Monoclinic Er3FeSi3 from first principles

The starting structure is Materials Project mp-12837.

Method
VASP relaxed the atoms and the lattice in PBE, with PBE PAW potentials (Si, Fe_pv, Er_3), a 520 eV cutoff, Gaussian smearing of 0.1 eV and 7×7×2 k-points along the computed cell's own vectors. The spins are collinear and spin–orbit coupling is left out, so no moment has an orbital part. An atom's moment is the part within a sphere round it, so the atoms' moments needn't add up to the cell's. In a test, a search of spin orders like the one below ended with antiparallel spins for three in four known antiferromagnets, and with parallel ones for seven in eight ferromagnets.

Computing times, on virtual CPUs of a shared server
Method | k-points | Work | Runs | Total CPU time
PBE (VASP) | 7×7×2 | 1 cell of 14 atoms, relaxed | 6 | 5.4 h
A total includes any relaxation, mostly from another method's geometry, and further runs for band edges, spin states, other properties or references, whose cells and meshes can differ.

The 4f electrons of Er are frozen in the core, as in Er³⁺, so no computed moment includes theirs. By Hund's rules the free ion has 9 μB, from spin and orbit together, and a crystal's field can lower that. The PBE formation energy is against the pure elements, each relaxed by the same method, and has no fitted corrections. In a test on known compounds, such values lay typically 0.05 eV per atom from measured enthalpies, and over 0.18 in one case of ten. It doesn't show whether the crystal is stable against other compounds.

Structure
The crystal is monoclinic, C2/m (No. 12), with a = 10.401 Å, b = 4.129 Å, c = 13.379 Å, β = 111.1°. These and the sites are of the conventional cell, and the computed one has 14 atoms.

Element | Site | Position | Spin moment in PBE, without the 4f electrons of Er (μB)
Si | 4i | 0.1439, 0, 0.5434 | 0.00
Si | 4i | 0.1143, 0, 0.0754 | 0.00
Si | 4i | 0.0555, 0, 0.2422 | 0.00
Fe | 4i | 0.2470, 0, 0.4156 | 0.00
Er | 4i | 0.7489, 0, 0.2297 | 0.00
Er | 4i | 0.5242, 0, 0.3796 | 0.00
Er | 4i | 0.3990, 0, 0.0808 | 0.00

Results
Net spin moment of the 14-atom cell, without the 4f electrons of Er: PBE gives 0.00 μB
Formation energy: PBE gives −0.751 eV/atom
Volume: PBE gives 19.14 Å³ per atom

In PBE the state given has no atom with a moment of 0.1 μB or more, and no gap or one of under 0.1 eV. Its spins started with sizes of 3 μB on Fe. The crystal was first relaxed from a start with parallel spins, and two other patterns of signs were then tried at that geometry. The first state is the one given. The nearest other had antiparallel spins that cancel, and lay within 1 meV per atom of Fe of it, above or below. So small a difference leaves the true order open. The relaxation kept the symmetry of the atoms and their starting spins. Any distortions of under 0.02 Å were then averaged out.